Relaxed structures: AgCuS

In AgCuS, every Ag atom was replaced by K or Au. Each began in the structure of AgCuS, and the atoms and the lattice relaxed within its symmetry.

AgCuS (Cmcm), relaxed in N12 (VASP):
{"group": "Cmcm", "cell": {"a": 3.938, "b": 6.714, "c": 8.145}, "sites": [["Ag", "4a", 0, 0, 0], ["Cu", "4c", 0, 0.469, 0.75], ["S", "4c", 0, 0.191, 0.25]]}

AgCuS (Cmcm), relaxed in HSE06 (our DFT code):
{"group": "Cmcm", "cell": {"a": 4.022, "b": 6.782, "c": 8.456}, "sites": [["Ag", "4a", 0, 0, 0], ["Cu", "4c", 0, 0.4813, 0.75], ["S", "4c", 0, 0.1766, 0.25]]}

AgCuS (Cmcm), relaxed in WC (SIESTA) (doubtful: it relaxed to a cell whose proportions differ from the given one's by over 8%):
{"group": "Cmcm", "cell": {"a": 4.053, "b": 6.558, "c": 7.728}, "sites": [["Ag", "4a", 0, 0, 0], ["Cu", "4c", 0, 0.4123, 0.75], ["S", "4c", 0, 0.236, 0.25]]}

KCuS (Cmcm), relaxed in N12 (VASP):
{"group": "Cmcm", "cell": {"a": 3.944, "b": 6.833, "c": 9.445}, "sites": [["Cu", "4c", 0, 0.3337, 0.25], ["K", "4a", 0, 0, 0], ["S", "4c", 0, 0.3331, 0.75]]}

KCuS (Cmcm), relaxed in WC (SIESTA):
{"group": "Cmcm", "cell": {"a": 3.954, "b": 6.846, "c": 9.423}, "sites": [["Cu", "4c", 0, 0.3329, 0.75], ["K", "4a", 0, 0, 0], ["S", "4c", 0, 0.3337, 0.25]]}

AuCuS (Cmcm), relaxed in PBEsol (our DFT code):
{"group": "Cmcm", "cell": {"a": 3.871, "b": 6.968, "c": 7.949}, "sites": [["Au", "4a", 0, 0, 0], ["Cu", "4c", 0, 0.4983, 0.25], ["S", "4c", 0, 0.1771, 0.75]]}

AuCuS (Cmcm), relaxed in N12 (VASP):
{"group": "Cmcm", "cell": {"a": 3.936, "b": 6.919, "c": 8.033}, "sites": [["Au", "4a", 0, 0, 0], ["Cu", "4c", 0, 0.4962, 0.25], ["S", "4c", 0, 0.1707, 0.75]]}

AuCuS (Cmcm), relaxed in HSE06 (our DFT code):
{"group": "Cmcm", "cell": {"a": 4.046, "b": 6.994, "c": 8.172}, "sites": [["Au", "4a", 0, 0, 0], ["Cu", "4c", 0, 0.4979, 0.25], ["S", "4c", 0, 0.163, 0.25]]}

AuCuS (Cmcm), relaxed in WC (SIESTA):
{"group": "Cmcm", "cell": {"a": 3.998, "b": 6.874, "c": 7.775}, "sites": [["Au", "4a", 0, 0, 0], ["Cu", "4c", 0, 0.4653, 0.75], ["S", "4c", 0, 0.1988, 0.25]]}

AuCuS (Cmcm), held on the lattice of AgCuS, relaxed in N12 (VASP):
{"group": "Cmcm", "cell": {"a": 3.939, "b": 6.713, "c": 8.146}, "sites": [["Au", "4a", 0, 0, 0], ["Cu", "4c", 0, 0.4923, 0.75], ["S", "4c", 0, 0.1696, 0.25]]}

AuCuS (Cmcm), held on the lattice of AgCuS, relaxed in HSE06 (our DFT code):
{"group": "Cmcm", "cell": {"a": 4.022, "b": 6.782, "c": 8.459}, "sites": [["Au", "4a", 0, 0, 0], ["Cu", "4c", 0, 0.4921, 0.25], ["S", "4c", 0, 0.1521, 0.25]]}

AuCuS (Cmcm), held on the lattice of AgCuS, relaxed in WC (SIESTA) (doubtful: it relaxed to a cell whose proportions differ from the given one's by over 8%):
{"group": "Cmcm", "cell": {"a": 4.061, "b": 6.544, "c": 7.705}, "sites": [["Au", "4a", 0, 0, 0], ["Cu", "4c", 0, 0.4373, 0.75], ["S", "4c", 0, 0.2123, 0.25]]}
